Relaxed structures: MgIn3

Films of MgIn3 with (100) faces were cut to different thicknesses. Each has the bulk's composition, and bare surfaces. The in-plane lattice was held at the bulk's, and all atoms relaxed.

The (100) surface of MgIn3 (I4/mmm), 4.6 Å film, relaxed in PBE:
8
Lattice="9.5986 0 0 0 4.6063 0 0 0 15.3031" pbc="T T F"
In 0 2.303 6.285
In 2.449 0 6.481
In 7.149 0 6.481
Mg 4.799 2.303 6.771
Mg 0 0 8.532
In 2.35 2.303 8.822
In 7.249 2.303 8.822
In 4.799 0 9.019

The (100) surface of MgIn3 (I4/mmm), 6.9 Å film, relaxed in PBE:
12
Lattice="9.5986 0 0 0 4.6063 0 0 0 17.6062" pbc="T T F"
In 0 2.303 6.269
In 2.411 0 6.452
In 7.188 0 6.452
Mg 4.799 2.303 6.754
Mg 0 0 8.803
In 4.799 0 8.803
In 2.281 2.303 8.803
In 7.318 2.303 8.803
Mg 4.799 2.303 10.852
In 2.411 0 11.154
In 7.188 0 11.154
In 0 2.303 11.337

The (100) surface of MgIn3 (I4/mmm), 9.2 Å film, relaxed in PBE:
16
Lattice="9.5986 0 0 0 4.6063 0 0 0 19.9094" pbc="T T F"
In 2.44 0 6.407
In 7.158 0 6.407
In 0 2.303 6.463
Mg 4.799 2.303 6.685
Mg 0 0 8.792
In 2.403 2.303 8.803
In 7.195 2.303 8.803
In 4.799 0 8.869
In 0 2.303 11.041
In 2.396 0 11.106
In 7.203 0 11.106
Mg 4.799 2.303 11.117
Mg 0 0 13.224
In 4.799 0 13.446
In 2.359 2.303 13.502
In 7.239 2.303 13.502

The (100) surface of MgIn3 (I4/mmm), 11.5 Å film, relaxed in PBE:
20
Lattice="9.5986 0 0 0 4.6063 0 0 0 22.2125" pbc="T T F"
In 0 2.303 6.315
In 2.45 0 6.394
In 7.149 0 6.394
Mg 4.799 2.303 6.701
Mg 0 0 8.719
In 2.357 2.303 8.773
In 7.242 2.303 8.773
In 4.799 0 8.898
In 2.332 0 11.106
In 7.267 0 11.106
In 0 2.303 11.106
Mg 4.799 2.303 11.106
In 4.799 0 13.315
In 2.357 2.303 13.439
In 7.242 2.303 13.439
Mg 0 0 13.493
Mg 4.799 2.303 15.511
In 2.45 0 15.819
In 7.149 0 15.819
In 0 2.303 15.897
